Crystal record: Rb2Sn2AsBi (P3m1)

This crystal was derived from Rb2Sn2SbBi (P3m1) by replacing Sb by As.

How was it computed?
Structure relaxed by r2SCAN in the program VASP. Relaxed separately: the hybrid HSE06 (VASP), PBEsol (VASP) and the machine-learned potential SevenNet-l3i5.

Computing times, on virtual CPUs of a shared AMD EPYC server
Method | k-points | One run
r2SCAN (VASP) | 7×7×2 | not given
r2SCAN (GPAW) | 7×7×2 | 5 min on 4 CPUs
PBEsol (VASP) | 7×7×2 | not given
SCAN (GPAW) | 7×7×2 | 4.7 min on 2 CPUs
TASK (VASP) | 7×7×2 | not given
TPSSh (VASP) | 4×4×1 | not given
HSE06 (VASP) | 5×5×2 | not given
SevenNet-l3i5 | n/a | under 1 s on 1 CPU
One run is the wall time to compute the 6-atom cell from scratch, at fixed geometry with those k-points, plus any analysis of its bands, orbitals and charges, which differs between methods. Semilocal runs correct the energies, forces and stresses of HSE06 (VASP) for a coarse k-mesh, and a single run's time leaves them out.

Spin-orbit coupling is left out of the properties listed below, though the crystal holds Bi. The HSE06 k-mesh is coarse, which can put its gap about 0.1 eV off.

Where are the atoms?
The crystal is trigonal, P3m1 (No. 156), with a = 4.387 Å, c = 13.488 Å. Its sites are Rb 1a (0, 0, 0.0132), 1b (1/3, 2/3, 0.4895); Sn 1c (2/3, 1/3, 0.2813), 1c (2/3, 1/3, 0.8024); As 1b (1/3, 2/3, 0.1901); Bi 1a (0, 0, 0.6904).

What does the calculation predict?
Property | r2SCAN | HSE06 | PBEsol | SevenNet-l3i5
Band gap (eV) | 0.28 | 0.26 | 0.11 | n/a
Formation energy (eV/atom) | −0.393 | −0.331 | −0.302 | −0.331
Volume per atom (Å³) | 37.47 | 37.42 | 36.32 | 38.62
Bulk modulus (GPa) | 24 | n/a | 24 | 16
Shear modulus (GPa) | 14 | n/a | 13 | 7
Debye temperature from elasticity (K) | 165 | n/a | 158 | 117
Highest TO phonon at Γ (cm⁻¹) | n/a | n/a | 188 | 153

The r2SCAN gap is so narrow that the bands may be crossed or inverted.

What is known of its stability?
At 0 K, PBEsol finds no imaginary vibration at the zone centre.